Relaxed structures: Nb2CrFe3

One point defect at a time was put into Nb2CrFe3: Cr vacancy; Fe vacancy; Cr-on-Nb antisite. The perfect cell has 24 atoms. Its lattice was held, and the atoms relaxed.

Nb2CrFe3 (R-3m), relaxed in r2SCAN:
{"group": "R-3m", "cell": {"a": 4.853, "c": 11.263}, "sites": [["Cr", "3a", 0, 0, 0], ["Fe", "9d", 0, 0.5, 0.5], ["Nb", "6c", 0, 0, 0.3737]]}

A neutral Cr vacancy in Nb2CrFe3 (R-3m), 24-atom cell, spin-polarized, relaxed in r2SCAN (doubtful):
{"group": "R-3m", "cell": {"a": 9.707, "c": 11.263}, "sites": [["Cr", "9e", 0, 0.5, 0], ["Fe", "18g", 0, 0.2501, 0.5], ["Fe", "18h", 0.0818, 0.1636, 0.1517], ["Nb", "6c", 0, 0, 0.3684], ["Nb", "18h", 0.0054, 0.5027, 0.375]]}

A neutral Cr vacancy in Nb2CrFe3 (R-3m), 24-atom cell, spin-polarized, relaxed in PBEsol:
{"group": "R-3m", "cell": {"a": 9.638, "c": 11.252}, "sites": [["Cr", "9e", 0, 0.5, 0], ["Fe", "18g", 0, 0.2507, 0.5], ["Fe", "18h", 0.081, 0.162, 0.1596], ["Nb", "6c", 0, 0, 0.3742], ["Nb", "18h", 0.0015, 0.5008, 0.6248]]}

A neutral Fe vacancy in Nb2CrFe3 (R-3m), 24-atom cell, spin-polarized, relaxed in r2SCAN (doubtful):
{"group": "C2/m", "cell": {"a": 9.369, "b": 9.707, "c": 6.746, "beta": 92.92}, "sites": [["Cr", "4h", 0, 0.2488, 0.5], ["Cr", "4i", 0.2346, 0.5, 0.0015], ["Fe", "2a", 0, 0, 0], ["Fe", "4f", 0.25, 0.25, 0.5], ["Fe", "8j", 0.1189, 0.3758, 0.7572], ["Fe", "8j", 0.1257, 0.1243, 0.7498], ["Nb", "4i", 0.1214, 0.5, 0.3759], ["Nb", "4i", 0.1266, 0, 0.3704], ["Nb", "8j", 0.1276, 0.2482, 0.1266]]}

A neutral Fe vacancy in Nb2CrFe3 (R-3m), 24-atom cell, spin-polarized, relaxed in PBEsol:
{"group": "C2/m", "cell": {"a": 9.34, "b": 9.638, "c": 6.711, "beta": 92.59}, "sites": [["Cr", "4h", 0, 0.247, 0.5], ["Cr", "4i", 0.2413, 0.5, 0.997], ["Fe", "2a", 0, 0, 0], ["Fe", "4f", 0.25, 0.25, 0.5], ["Fe", "8j", 0.1223, 0.3758, 0.7525], ["Fe", "8j", 0.1263, 0.1239, 0.752], ["Nb", "4i", 0.119, 0.5, 0.37], ["Nb", "4i", 0.127, 0, 0.3755], ["Nb", "8j", 0.1258, 0.2483, 0.1259]]}

A neutral Cr-on-Nb antisite in Nb2CrFe3 (R-3m), 24-atom cell, spin-polarized, relaxed in r2SCAN (doubtful):
{"group": "R3m", "cell": {"a": 9.707, "c": 11.263}, "sites": [["Cr", "3a", 0, 0, 0.0006], ["Cr", "3a", 0, 0, 0.626], ["Cr", "9b", 0.1674, 0.3348, 0.3334], ["Fe", "9b", 0.0835, 0.1669, 0.1667], ["Fe", "9b", 0.1652, 0.0826, 0.831], ["Fe", "18c", 0.0007, 0.2497, 0.501], ["Nb", "3a", 0, 0, 0.3799], ["Nb", "9b", 0.0067, 0.5033, 0.3717], ["Nb", "9b", 0.1677, 0.3354, 0.9597]]}

A neutral Cr-on-Nb antisite in Nb2CrFe3 (R-3m), 24-atom cell, spin-polarized, relaxed in PBEsol:
{"group": "R3m", "cell": {"a": 9.638, "c": 11.252}, "sites": [["Cr", "3a", 0, 0, 0.0016], ["Cr", "3a", 0, 0, 0.6282], ["Cr", "9b", 0.1692, 0.3384, 0.3329], ["Fe", "9b", 0.0831, 0.1662, 0.1672], ["Fe", "9b", 0.1642, 0.0821, 0.8313], ["Fe", "18c", 0.0003, 0.2481, 0.5001], ["Nb", "3a", 0, 0, 0.3835], ["Nb", "9b", 0.0061, 0.5031, 0.372], ["Nb", "9b", 0.1675, 0.3351, 0.9588]]}
